Sb2B2N3P (R3m)

Sb2B2N3P was derived from In2B2N3P (R3m; itself made from BN by substitution) by replacing In by Sb.

Structure relaxed by r2SCAN+rVV10 in the program VASP.

Computing times, on virtual CPUs of a shared AMD EPYC server
Method | k-points | One run
r2SCAN+rVV10 (VASP) | 15×15×15 | 3.6 min on 12 CPUs
MS-B86bl (VASP) | 15×15×15 | 6.1 min on 4 CPUs
One run is the wall time to compute the 8-atom cell from scratch, at fixed geometry with those k-points, plus any analysis of its bands, orbitals and charges, which differs between methods.

A machine-learned potential finds that this structure, once disturbed, distorts and gains at least 112 meV per atom. The formation energy's elemental references include orthorhombic P. The density of states is a broadened average over interpolated bands, and can be 20% or more from the value at the Fermi level itself. A review of the runs doubts the density of states, as the average over energy may be far from the value at the Fermi level itself, and can even change the other way.

Method | Formation energy (eV/atom) | Volume per atom (Å³) | Density of states at E_F (states/eV per atom)
r2SCAN+rVV10 | 0.056 | 12.17 | 0.25

It has no band gap in r2SCAN+rVV10.

In r2SCAN+rVV10 it is unstable against its elements.

The crystal is trigonal (R3m). Its primitive cell in fractional coordinates:
a, b, c = 2.858, 2.858, 13.863 Å; α, β, γ = 95.92°, 95.92°, 60°
B 0.0215 0.0215 0.0646
B 0.738 0.738 0.2141
N 0.3427 0.3427 0.0281
N 0.7741 0.7741 0.3223
N 0.0585 0.0585 0.1755
P 0.5528 0.5528 0.6584
Sb 0.289 0.289 0.867
Sb 0.4733 0.4733 0.42